Relaxed structures: AgInSn

In AgInSn, every In atom was replaced by Cu, Ga or Au. Each began in the structure of AgInSn, and the atoms and the lattice relaxed within its symmetry.

AgInSn (R3m), relaxed in PBEsol (our DFT code):
{"group": "R3m", "cell": {"a": 3.328, "c": 21.244}, "sites": [["Ag", "3a", 0, 0, 0.2215], ["In", "3a", 0, 0, 0.785], ["Sn", "3a", 0, 0, 0.9935]]}

AgInSn (R3m), relaxed in PBE (VASP):
{"group": "R3m", "cell": {"a": 3.397, "c": 21.769}, "sites": [["Ag", "3a", 0, 0, 0.7782], ["In", "3a", 0, 0, 0.2153], ["Sn", "3a", 0, 0, 0.0065]]}

AgCuSn (R3m), unstable to distortion according to a learned potential, relaxed in PBEsol (our DFT code):
{"group": "R3m", "cell": {"a": 3.122, "c": 18.977}, "sites": [["Ag", "3a", 0, 0, 0.7855], ["Cu", "3a", 0, 0, 0.2207], ["Sn", "3a", 0, 0, 0.9938]]}

AgCuSn (R3m), unstable to distortion according to a learned potential, relaxed in PBE (VASP):
{"group": "R3m", "cell": {"a": 3.186, "c": 19.409}, "sites": [["Ag", "3a", 0, 0, 0.2143], ["Cu", "3a", 0, 0, 0.7793], ["Sn", "3a", 0, 0, 0.0064]]}

AgGaSn (R3m), unstable to distortion according to a learned potential, relaxed in PBEsol (our DFT code):
{"group": "R3m", "cell": {"a": 3.343, "c": 19.137}, "sites": [["Ag", "3a", 0, 0, 0.7841], ["Ga", "3a", 0, 0, 0.2157], ["Sn", "3a", 0, 0, 0.0002]]}

AgGaSn (R3m), unstable to distortion according to a learned potential, relaxed in PBE (VASP):
{"group": "R3m", "cell": {"a": 3.419, "c": 19.506}, "sites": [["Ag", "3a", 0, 0, 0.216], ["Ga", "3a", 0, 0, 0.784], ["Sn", "3a", 0, 0, 0]]}

AgAuSn (R3m), unstable to distortion according to a learned potential, relaxed in r2SCAN (our DFT code):
{"group": "R3m", "cell": {"a": 3.288, "c": 19.664}, "sites": [["Ag", "3a", 0, 0, 0.2189], ["Au", "3a", 0, 0, 0.7787], ["Sn", "3a", 0, 0, 0.0024]]}

AgAuSn (R3m), unstable to distortion according to a learned potential, relaxed in PBEsol (our DFT code):
{"group": "R3m", "cell": {"a": 3.212, "c": 19.791}, "sites": [["Ag", "3a", 0, 0, 0.2193], ["Au", "3a", 0, 0, 0.7791], ["Sn", "3a", 0, 0, 0.0016]]}

AgAuSn (R3m), unstable to distortion according to a learned potential, relaxed in PBE (VASP):
{"group": "R3m", "cell": {"a": 3.303, "c": 19.979}, "sites": [["Ag", "3a", 0, 0, 0.2191], ["Au", "3a", 0, 0, 0.7787], ["Sn", "3a", 0, 0, 0.0023]]}

AgAuSn (R3m), held on the lattice of AgInSn, relaxed in r2SCAN (our DFT code):
{"group": "R3m", "cell": {"a": 3.386, "c": 21.254}, "sites": [["Ag", "3a", 0, 0, 0.2134], ["Au", "3a", 0, 0, 0.7785], ["Sn", "3a", 0, 0, 0.0082]]}

AgAuSn (R3m), held on the lattice of AgInSn, relaxed in PBEsol (our DFT code):
{"group": "R3m", "cell": {"a": 3.328, "c": 21.244}, "sites": [["Ag", "3a", 0, 0, 0.7852], ["Au", "3a", 0, 0, 0.2207], ["Sn", "3a", 0, 0, 0.9941]]}

AgAuSn (R3m), held on the lattice of AgInSn, relaxed in PBE (VASP):
{"group": "R3m", "cell": {"a": 3.398, "c": 21.765}, "sites": [["Ag", "3a", 0, 0, 0.7866], ["Au", "3a", 0, 0, 0.2215], ["Sn", "3a", 0, 0, 0.9919]]}
